Relaxed structures: La2NiAg

In La2NiAg, every Ni atom was replaced by Cu or Ir. Each began in the structure of La2NiAg, and the atoms and the lattice relaxed within its symmetry.

La2NiAg (R3m), relaxed in PBEsol (our DFT code):
{"group": "R3m", "cell": {"a": 4.095, "c": 21.905}, "sites": [["Ag", "3a", 0, 0, 0.5689], ["La", "3a", 0, 0, 0.8071], ["La", "3a", 0, 0, 0.9991], ["Ni", "3a", 0, 0, 0.4047]]}

La2NiAg (R3m), relaxed in r2SCAN+rVV10 (our DFT code):
{"group": "R3m", "cell": {"a": 4.141, "c": 22.058}, "sites": [["Ag", "3a", 0, 0, 0.4314], ["La", "3a", 0, 0, 0.001], ["La", "3a", 0, 0, 0.193], ["Ni", "3a", 0, 0, 0.5949]]}

La2NiAg (R3m), relaxed in HSE06 (our DFT code):
{"group": "R3m", "cell": {"a": 4.176, "c": 22.473}, "sites": [["Ag", "3a", 0, 0, 0.4313], ["La", "3a", 0, 0, 0.1942], ["La", "3a", 0, 0, 0.9997], ["Ni", "3a", 0, 0, 0.5951]]}

La2NiAg (R3m), relaxed in vdW-DF (SIESTA):
{"group": "R3m", "cell": {"a": 4.219, "c": 22.878}, "sites": [["Ag", "3a", 0, 0, 0.4306], ["La", "3a", 0, 0, 0.1939], ["La", "3a", 0, 0, 0.9996], ["Ni", "3a", 0, 0, 0.5961]]}

La2CuAg (R3m), unstable to distortion according to a learned potential, relaxed in PBEsol (our DFT code):
{"group": "R3m", "cell": {"a": 4.176, "c": 22.256}, "sites": [["Ag", "3a", 0, 0, 0.4307], ["Cu", "3a", 0, 0, 0.5954], ["La", "3a", 0, 0, 0.0062], ["La", "3a", 0, 0, 0.1879]]}

La2CuAg (R3m), unstable to distortion according to a learned potential, relaxed in r2SCAN+rVV10 (our DFT code):
{"group": "R3m", "cell": {"a": 4.208, "c": 22.595}, "sites": [["Ag", "3a", 0, 0, 0.569], ["Cu", "3a", 0, 0, 0.4049], ["La", "3a", 0, 0, 0.8124], ["La", "3a", 0, 0, 0.9936]]}

La2CuAg (R3m), unstable to distortion according to a learned potential, relaxed in HSE06 (our DFT code):
{"group": "R3m", "cell": {"a": 4.31, "c": 22.555}, "sites": [["Ag", "3a", 0, 0, 0.5693], ["Cu", "3a", 0, 0, 0.4048], ["La", "3a", 0, 0, 0.8123], ["La", "3a", 0, 0, 0.9935]]}

La2CuAg (R3m), unstable to distortion according to a learned potential, relaxed in vdW-DF (SIESTA):
{"group": "R3m", "cell": {"a": 4.323, "c": 23.121}, "sites": [["Ag", "3a", 0, 0, 0.4309], ["Cu", "3a", 0, 0, 0.5956], ["La", "3a", 0, 0, 0.0051], ["La", "3a", 0, 0, 0.1886]]}

La2IrAg (R3m), relaxed in PBEsol (our DFT code):
{"group": "R3m", "cell": {"a": 4.179, "c": 22.083}, "sites": [["Ag", "3a", 0, 0, 0.4314], ["Ir", "3a", 0, 0, 0.5959], ["La", "3a", 0, 0, 0.1937], ["La", "3a", 0, 0, 0.9992]]}

La2IrAg (R3m), relaxed in r2SCAN+rVV10 (our DFT code):
{"group": "R3m", "cell": {"a": 4.211, "c": 22.26}, "sites": [["Ag", "3a", 0, 0, 0.4314], ["Ir", "3a", 0, 0, 0.5957], ["La", "3a", 0, 0, 0.194], ["La", "3a", 0, 0, 0.9991]]}

La2IrAg (R3m), relaxed in HSE06 (our DFT code):
{"group": "R3m", "cell": {"a": 4.235, "c": 22.845}, "sites": [["Ag", "3a", 0, 0, 0.4314], ["Ir", "3a", 0, 0, 0.5958], ["La", "3a", 0, 0, 0.1961], ["La", "3a", 0, 0, 0.9969]]}

La2IrAg (R3m), relaxed in vdW-DF (SIESTA):
{"group": "R3m", "cell": {"a": 4.306, "c": 22.95}, "sites": [["Ag", "3a", 0, 0, 0.4316], ["Ir", "3a", 0, 0, 0.5958], ["La", "3a", 0, 0, 0.1948], ["La", "3a", 0, 0, 0.9979]]}

La2IrAg (R3m), held on the lattice of La2NiAg, relaxed in r2SCAN (our DFT code):
{"group": "R3m", "cell": {"a": 4.17, "c": 22.192}, "sites": [["Ag", "3a", 0, 0, 0.5688], ["Ir", "3a", 0, 0, 0.4041], ["La", "3a", 0, 0, 0.0003], ["La", "3a", 0, 0, 0.8066]]}

La2IrAg (R3m), held on the lattice of La2NiAg, relaxed in PBEsol (our DFT code):
{"group": "R3m", "cell": {"a": 4.096, "c": 21.905}, "sites": [["Ag", "3a", 0, 0, 0.569], ["Ir", "3a", 0, 0, 0.4038], ["La", "3a", 0, 0, 0.8076], ["La", "3a", 0, 0, 0.9994]]}

La2IrAg (R3m), held on the lattice of La2NiAg, relaxed in r2SCAN+rVV10 (our DFT code):
{"group": "R3m", "cell": {"a": 4.14, "c": 22.061}, "sites": [["Ag", "3a", 0, 0, 0.4311], ["Ir", "3a", 0, 0, 0.5959], ["La", "3a", 0, 0, 0.0003], ["La", "3a", 0, 0, 0.1928]]}

La2IrAg (R3m), held on the lattice of La2NiAg, relaxed in HSE06 (our DFT code):
{"group": "R3m", "cell": {"a": 4.178, "c": 22.466}, "sites": [["Ag", "3a", 0, 0, 0.4313], ["Ir", "3a", 0, 0, 0.5959], ["La", "3a", 0, 0, 0.1947], ["La", "3a", 0, 0, 0.9983]]}

La2IrAg (R3m), held on the lattice of La2NiAg, relaxed in vdW-DF (SIESTA):
{"group": "R3m", "cell": {"a": 4.219, "c": 22.878}, "sites": [["Ag", "3a", 0, 0, 0.5686], ["Ir", "3a", 0, 0, 0.404], ["La", "3a", 0, 0, 0.0009], ["La", "3a", 0, 0, 0.8063]]}
